Computed properties of WNb2Mo3Co7 (R3m)

This crystal was modelled from TaNb2Mo3Co7 (R3m; itself made from Mo6Co7 by substitution) by replacing Ta by W.

Method
The geometry is from PBEsol (420 eV cutoff) under symmetry constraints. Values from the machine-learned potential SevenNet-l3i5 and r2SCAN follow a separate relaxation.

Computing times, on virtual CPUs of a shared Intel Xeon (Granite Rapids) server
Method | k-points | One run
PBEsol | 8×8×8 | 2.1 min on 16 CPUs
r2SCAN | 8×8×8 | 77 s on 16 CPUs
SevenNet-l3i5 | n/a | 1.3 s on 1 CPU
One run is the wall time to compute the 13-atom cell from scratch, at fixed geometry with those k-points, plus any analysis of its bands, orbitals and charges, which differs between methods.

The density of states is a broadened average over interpolated bands, and can be 20% or more from the value at the Fermi level itself. Bulk WNb2Mo3Co7 was computed with parallel spins. At its relaxed geometry under PBEsol, one antiparallel start ends about 15 meV per magnetic atom higher, and no other order was tried.

Structure
The crystal is trigonal (R3m). Its primitive cell in extended XYZ format, in Å:
13
Lattice="-4.7296 0 0 2.3648 -4.096 0 2.3648 1.3653 8.4505" pbc="T T T"
Co 1.177 -3.41 1.909
Co 1.178 0.68 6.543
Co 0 0 0.002
Co -1.177 -3.41 1.909
Co -1.178 0.68 6.543
Co 0 -1.36 6.543
Co 0 -1.372 1.909
Nb 0 0 4.2
Nb 0 -2.731 4.256
Mo 2.365 -1.365 5.487
Mo -2.365 -1.365 2.967
Mo 2.365 -1.365 8.096
W -2.365 -1.365 0.341

Properties
Formation energy (eV/atom): PBEsol gives −0.114, SevenNet-l3i5 gives −0.126
Spin moment per atom (μB): PBEsol gives 0.13, r2SCAN gives 0.87
Volume per atom (Å³): PBEsol gives 12.59, SevenNet-l3i5 gives 13.07
Bulk modulus (GPa): SevenNet-l3i5 gives 234
Density of states within 0.4 eV of E_F (states/eV per atom): PBEsol gives 1.17, r2SCAN gives 1.01

It has no band gap in PBEsol, and the states at the Fermi level are mainly Co d.

Stability
At 0 K, SevenNet-l3i5 finds no imaginary vibration in a supercell of 52 atoms.